Monoclinic CoPdNi3 from first principles

The starting structure is that of Ni (Fm-3m), with 1/5 of the Ni replaced by Pd and 1/5 of the Ni replaced by Co in one ordered arrangement.

Method
Our DFT code relaxed the cell in r2SCAN, with our DFT code's soft PAW datasets, plane waves to 500 eV, Gaussian smearing of 0.1 eV. That geometry also served for the hybrid HSE06 (our DFT code). A copy was also relaxed with PBEsol (our DFT code).

Computing times, on virtual CPUs of a shared AMD EPYC server
Method | k-points | One run
r2SCAN (our DFT code) | 15×15×15 | 3.5 min on 16 CPUs
r2SCAN (VASP) | 15×15×15 | not given
PBEsol (our DFT code) | 15×15×15 | 3.3 min on 8 CPUs
HSE06 (our DFT code) | 14×14×14 | 4.6 min on 16 CPUs
HISS (our DFT code) | 14×14×14 | 4.4 min on 16 CPUs
PBEsol+DMFT (w2dynamics) | 14×14×14 | not given
One run is the wall time to compute the 5-atom cell from scratch, at fixed geometry with those k-points, plus any analysis of its bands, orbitals and charges, which differs between methods. DMFT's k-points and times are for primitive cells, which can have fewer atoms, and one run covers its bands and all the iterations of its loop.

r2SCAN tends to overstate a metal's moments. HSE06 tends to make a metal's bands too wide and its moments too large, so a GGA is often nearer to measurement. Bulk CoPdNi3 was computed with parallel spins. At its relaxed geometry under PBEsol, the lower of two antiparallel starts ends about 45 meV per magnetic atom higher, and no other order was tried.

Structure
{"space_group": "Cm (No. 8)", "abc_angstrom": [8.42, 2.554, 6.208], "angles": [90, 120.01, 90], "sites": [["Co", "2a", 0.2072, 0, 0.8098], ["Ni", "2a", 0.005, 0, 0.013], ["Ni", "2a", 0.5916, 0, 0.3888], ["Ni", "2a", 0.7965, 0, 0.1872], ["Pd", "2a", 0.3997, 0, 0.6012]]}

Properties
Property | r2SCAN | HSE06 | PBEsol
Formation energy (eV/atom) | 0.043 | n/a | 0.047
Spin moment per atom (μB) | 0.89 | 0.98 | 0.81
Volume per atom (Å³) | 11.56 | n/a | 11.34
Bulk modulus (GPa) | n/a | n/a | 222

It has no band gap in r2SCAN, and the states at the Fermi level are mainly Ni d and Co d. It has none in HSE06 or HISS either. The force field EAM disagrees on the bulk modulus, giving 162 GPa. Dynamical mean-field theory (PBEsol+DMFT in w2dynamics; U = 7.3 eV and J = 0.88 eV on Co d; U = 8.5 eV and J = 0.93 eV on Ni d; U = 5.1 eV and J = 0.7 eV on Pd d) describes the paramagnet at 600 K. Such results depend on U and J. The paramagnet is a metal whose quasiparticles are damped, so its mass enhancement is rough. It has a mass enhancement of 3.4 and unscreened d moments of up to 1.6 μB.

Stability
At 0 K, PBEsol finds no imaginary vibration at the zone centre. In r2SCAN it is unstable against its elements.